Relaxed structures: Ba2AlTe4

In Ba2AlTe4, a fraction x of the Al atoms was replaced by Ga. Every composition used one cell of 14 atoms with 2 of these sites, and the atoms and the lattice relaxed.

Ba2AlTe4 (P21/m), relaxed in GAM (VASP):
{"group": "P2_1/m", "cell": {"a": 8.417, "b": 6.927, "c": 10.105, "beta": 107.13}, "sites": [["Al", "2e", 0.2427, 0.25, 0.1872], ["Ba", "2e", 0.2257, 0.75, 0.4324], ["Ba", "2e", 0.2544, 0.75, 0.9407], ["Te", "2e", 0.0789, 0.25, 0.3717], ["Te", "2e", 0.0999, 0.25, 0.922], ["Te", "4f", 0.4963, 0.5024, 0.2592]]}

Ba2AlTe4 (P21/m), relaxed in HISS (our DFT code):
{"group": "P2_1/m", "cell": {"a": 8.126, "b": 6.741, "c": 9.909, "beta": 107.62}, "sites": [["Al", "2e", 0.2453, 0.25, 0.1894], ["Ba", "2e", 0.221, 0.75, 0.4304], ["Ba", "2e", 0.2601, 0.75, 0.9417], ["Te", "2e", 0.0777, 0.25, 0.3725], ["Te", "2e", 0.0989, 0.25, 0.9218], ["Te", "4f", 0.4975, 0.0077, 0.7372]]}

Ba2AlTe4 (P21/m), relaxed in rev-vdW-DF2 (CP2K):
{"group": "P2_1/m", "cell": {"a": 8.143, "b": 6.82, "c": 9.816, "beta": 107.49}, "sites": [["Al", "2e", 0.2468, 0.25, 0.1891], ["Ba", "2e", 0.2269, 0.75, 0.4303], ["Ba", "2e", 0.2555, 0.75, 0.9409], ["Te", "2e", 0.0807, 0.25, 0.3788], ["Te", "2e", 0.0978, 0.25, 0.9161], ["Te", "4f", 0.4934, 0.0079, 0.7383]]}

Ba4AlGaTe8 (Pm), relaxed in PBEsol (our DFT code):
{"group": "Pm", "cell": {"a": 7.96, "b": 6.664, "c": 9.767, "beta": 107.82}, "sites": [["Al", "1a", 0.2429, 0, 0.1888], ["Ba", "1a", 0.7383, 0, 0.0561], ["Ba", "1a", 0.7752, 0, 0.572], ["Ba", "1b", 0.2269, 0.5, 0.4294], ["Ba", "1b", 0.2589, 0.5, 0.9427], ["Ga", "1b", 0.7582, 0.5, 0.8113], ["Te", "1a", 0.0764, 0, 0.3783], ["Te", "1a", 0.0957, 0, 0.9149], ["Te", "1b", 0.9039, 0.5, 0.086], ["Te", "1b", 0.9234, 0.5, 0.6204], ["Te", "2c", 0.4907, 0.24, 0.7364], ["Te", "2c", 0.5094, 0.2587, 0.2636]]}

Ba4AlGaTe8 (Pm), relaxed in GAM (VASP):
{"group": "Pm", "cell": {"a": 8.45, "b": 6.92, "c": 10.109, "beta": 107.07}, "sites": [["Al", "1a", 0.2419, 0, 0.1868], ["Ba", "1a", 0.7463, 0, 0.0605], ["Ba", "1a", 0.7722, 0, 0.5659], ["Ba", "1b", 0.2308, 0.5, 0.4345], ["Ba", "1b", 0.2521, 0.5, 0.9395], ["Ga", "1b", 0.7598, 0.5, 0.8138], ["Te", "1a", 0.08, 0, 0.3722], ["Te", "1a", 0.0982, 0, 0.9219], ["Te", "1b", 0.9017, 0.5, 0.0818], ["Te", "1b", 0.9219, 0.5, 0.6249], ["Te", "2c", 0.4952, 0.2522, 0.2578], ["Te", "2c", 0.5023, 0.2447, 0.7413]]}

Ba4AlGaTe8 (Pm), relaxed in HSE06 (our DFT code):
{"group": "Pm", "cell": {"a": 8.169, "b": 6.741, "c": 9.914, "beta": 107.52}, "sites": [["Al", "1a", 0.2434, 0, 0.1881], ["Ba", "1a", 0.7419, 0, 0.0586], ["Ba", "1a", 0.7753, 0, 0.5691], ["Ba", "1b", 0.2276, 0.5, 0.4321], ["Ba", "1b", 0.2555, 0.5, 0.9406], ["Ga", "1b", 0.7583, 0.5, 0.8123], ["Te", "1a", 0.0788, 0, 0.374], ["Te", "1a", 0.0964, 0, 0.9198], ["Te", "1b", 0.9025, 0.5, 0.0817], ["Te", "1b", 0.9212, 0.5, 0.6241], ["Te", "2c", 0.4982, 0.2409, 0.739], ["Te", "2c", 0.5013, 0.2576, 0.2607]]}

Ba4AlGaTe8 (Pm), relaxed in HISS (our DFT code):
{"group": "Pm", "cell": {"a": 8.144, "b": 6.736, "c": 9.895, "beta": 107.53}, "sites": [["Al", "1a", 0.245, 0, 0.1889], ["Ba", "1a", 0.7407, 0, 0.0586], ["Ba", "1a", 0.7776, 0, 0.5692], ["Ba", "1b", 0.2253, 0.5, 0.4322], ["Ba", "1b", 0.2567, 0.5, 0.9405], ["Ga", "1b", 0.7565, 0.5, 0.8114], ["Te", "1a", 0.0789, 0, 0.3733], ["Te", "1a", 0.098, 0, 0.9211], ["Te", "1b", 0.9006, 0.5, 0.0797], ["Te", "1b", 0.9207, 0.5, 0.6252], ["Te", "2c", 0.4982, 0.2411, 0.7383], ["Te", "2c", 0.5018, 0.2576, 0.2617]]}

Ba4AlGaTe8 (Pm), relaxed in rev-vdW-DF2 (CP2K):
{"group": "Pm", "cell": {"a": 8.171, "b": 6.813, "c": 9.804, "beta": 107.46}, "sites": [["Al", "1a", 0.2464, 0, 0.1887], ["Ba", "1a", 0.746, 0, 0.0601], ["Ba", "1a", 0.771, 0, 0.5692], ["Ba", "1b", 0.233, 0.5, 0.4324], ["Ba", "1b", 0.2504, 0.5, 0.9391], ["Ga", "1b", 0.756, 0.5, 0.8114], ["Te", "1a", 0.083, 0, 0.3803], ["Te", "1a", 0.0957, 0, 0.9152], ["Te", "1b", 0.9031, 0.5, 0.0882], ["Te", "1b", 0.9182, 0.5, 0.6161], ["Te", "2c", 0.4928, 0.24, 0.7399], ["Te", "2c", 0.5058, 0.2577, 0.2598]]}
